Relaxed structures: Zr2Pt2GaAl

In Zr2Pt2GaAl, every Pt atom was replaced by Cu, Ag or Au. Each began in the structure of Zr2Pt2GaAl, and the atoms and the lattice relaxed within its symmetry.

Zr2Cu2GaAl (P-6m2), unstable to distortion according to a learned potential, relaxed in PBEsol (our DFT code):
{"group": "P-6m2", "cell": {"a": 4.212, "c": 6.357}, "sites": [["Al", "1e", "2/3", "1/3", 0], ["Cu", "1c", "1/3", "2/3", 0], ["Cu", "1f", "2/3", "1/3", 0.5], ["Ga", "1d", "1/3", "2/3", 0.5], ["Zr", "2g", 0, 0, 0.2517]]}

Zr2Cu2GaAl (P-6m2), unstable to distortion according to a learned potential, relaxed in SG4 (VASP):
{"group": "P-6m2", "cell": {"a": 4.224, "c": 6.349}, "sites": [["Al", "1e", "2/3", "1/3", 0], ["Cu", "1c", "1/3", "2/3", 0], ["Cu", "1f", "2/3", "1/3", 0.5], ["Ga", "1d", "1/3", "2/3", 0.5], ["Zr", "2g", 0, 0, 0.2516]]}

Zr2Ag2GaAl (P-6m2), relaxed in PBEsol (our DFT code):
{"group": "P-6m2", "cell": {"a": 4.505, "c": 6.126}, "sites": [["Ag", "1c", "1/3", "2/3", 0], ["Ag", "1f", "2/3", "1/3", 0.5], ["Al", "1e", "2/3", "1/3", 0], ["Ga", "1d", "1/3", "2/3", 0.5], ["Zr", "2g", 0, 0, 0.2508]]}

Zr2Ag2GaAl (P-6m2), relaxed in SG4 (VASP):
{"group": "P-6m2", "cell": {"a": 4.507, "c": 6.133}, "sites": [["Ag", "1c", "1/3", "2/3", 0], ["Ag", "1f", "2/3", "1/3", 0.5], ["Al", "1e", "2/3", "1/3", 0], ["Ga", "1d", "1/3", "2/3", 0.5], ["Zr", "2g", 0, 0, 0.2508]]}

Zr2Au2GaAl (P-6m2), unstable to distortion according to a learned potential, relaxed in PBEsol (our DFT code):
{"group": "P-6m2", "cell": {"a": 4.46, "c": 6.202}, "sites": [["Al", "1e", "2/3", "1/3", 0], ["Au", "1c", "1/3", "2/3", 0], ["Au", "1f", "2/3", "1/3", 0.5], ["Ga", "1d", "1/3", "2/3", 0.5], ["Zr", "2g", 0, 0, 0.2508]]}

Zr2Au2GaAl (P-6m2), unstable to distortion according to a learned potential, relaxed in SG4 (VASP):
{"group": "P-6m2", "cell": {"a": 4.457, "c": 6.206}, "sites": [["Al", "1e", "2/3", "1/3", 0], ["Au", "1c", "1/3", "2/3", 0], ["Au", "1f", "2/3", "1/3", 0.5], ["Ga", "1d", "1/3", "2/3", 0.5], ["Zr", "2g", 0, 0, 0.2507]]}

Zr2Cu2GaAl (P-6m2), held on the lattice of Zr2Pt2GaAl, relaxed in r2SCAN (our DFT code):
{"group": "P-6m2", "cell": {"a": 4.478, "c": 5.941}, "sites": [["Al", "1e", "2/3", "1/3", 0], ["Cu", "1c", "1/3", "2/3", 0], ["Cu", "1f", "2/3", "1/3", 0.5], ["Ga", "1d", "1/3", "2/3", 0.5], ["Zr", "2g", 0, 0, 0.2506]]}

Zr2Cu2GaAl (P-6m2), held on the lattice of Zr2Pt2GaAl, relaxed in PBEsol (our DFT code):
{"group": "P-6m2", "cell": {"a": 4.478, "c": 5.794}, "sites": [["Al", "1e", "2/3", "1/3", 0], ["Cu", "1c", "1/3", "2/3", 0], ["Cu", "1f", "2/3", "1/3", 0.5], ["Ga", "1d", "1/3", "2/3", 0.5], ["Zr", "2g", 0, 0, 0.2505]]}

Zr2Cu2GaAl (P-6m2), held on the lattice of Zr2Pt2GaAl, relaxed in SG4 (VASP):
{"group": "P-6m2", "cell": {"a": 4.473, "c": 5.812}, "sites": [["Al", "1e", "2/3", "1/3", 0], ["Cu", "1c", "1/3", "2/3", 0], ["Cu", "1f", "2/3", "1/3", 0.5], ["Ga", "1d", "1/3", "2/3", 0.5], ["Zr", "2g", 0, 0, 0.2505]]}
